Relaxed structures: YScCu2O2Se2

In YScCu2O2Se2, a fraction x of the Se atoms was replaced by Te. Every composition used one cell of 16 atoms with 4 of these sites, and the atoms and the lattice relaxed.

Y2Sc2Cu4O4TeSe3 (I4mm), relaxed in PBEsol (VASP):
{"group": "I4mm", "cell": {"a": 5.345, "c": 17.553}, "sites": [["Cu", "8c", 0.2441, 0.2441, 0.6813], ["O", "8c", 0.2495, 0.2495, 0.9334], ["Sc", "4b", 0, 0.5, 0.3815], ["Se", "2a", 0, 0, 0.777], ["Se", "4b", 0, 0.5, 0.0891], ["Te", "2a", 0, 0, 0.2805], ["Y", "2a", 0, 0, 0.0007], ["Y", "2a", 0, 0, 0.5004]]}

YScCu2O2TeSe (Imm2), relaxed in PBEsol (VASP):
{"group": "Imm2", "cell": {"a": 5.372, "b": 5.404, "c": 17.91}, "sites": [["Cu", "8e", 0.2472, 0.2657, 0.1861], ["O", "8e", 0.2494, 0.2497, 0.9307], ["Sc", "2b", 0, 0.5, 0.3807], ["Sc", "2b", 0, 0.5, 0.8799], ["Se", "2a", 0, 0, 0.7786], ["Se", "2b", 0, 0.5, 0.0883], ["Te", "2a", 0, 0, 0.2814], ["Te", "2b", 0, 0.5, 0.5913], ["Y", "2a", 0, 0, 0.4954], ["Y", "2a", 0, 0, 0.9956]]}

Y2Sc2Cu4O4Te3Se (I4mm), unstable to distortion according to a learned potential, relaxed in PBEsol (VASP):
{"group": "I4mm", "cell": {"a": 5.421, "c": 18.249}, "sites": [["Cu", "8c", 0.2424, 0.2424, 0.1904], ["O", "8c", 0.2495, 0.2495, 0.4283], ["Sc", "4b", 0, 0.5, 0.3794], ["Se", "2a", 0, 0, 0.2801], ["Te", "2a", 0, 0, 0.7823], ["Te", "4b", 0, 0.5, 0.0901], ["Y", "2a", 0, 0, 0.4914], ["Y", "2a", 0, 0, 0.9911]]}
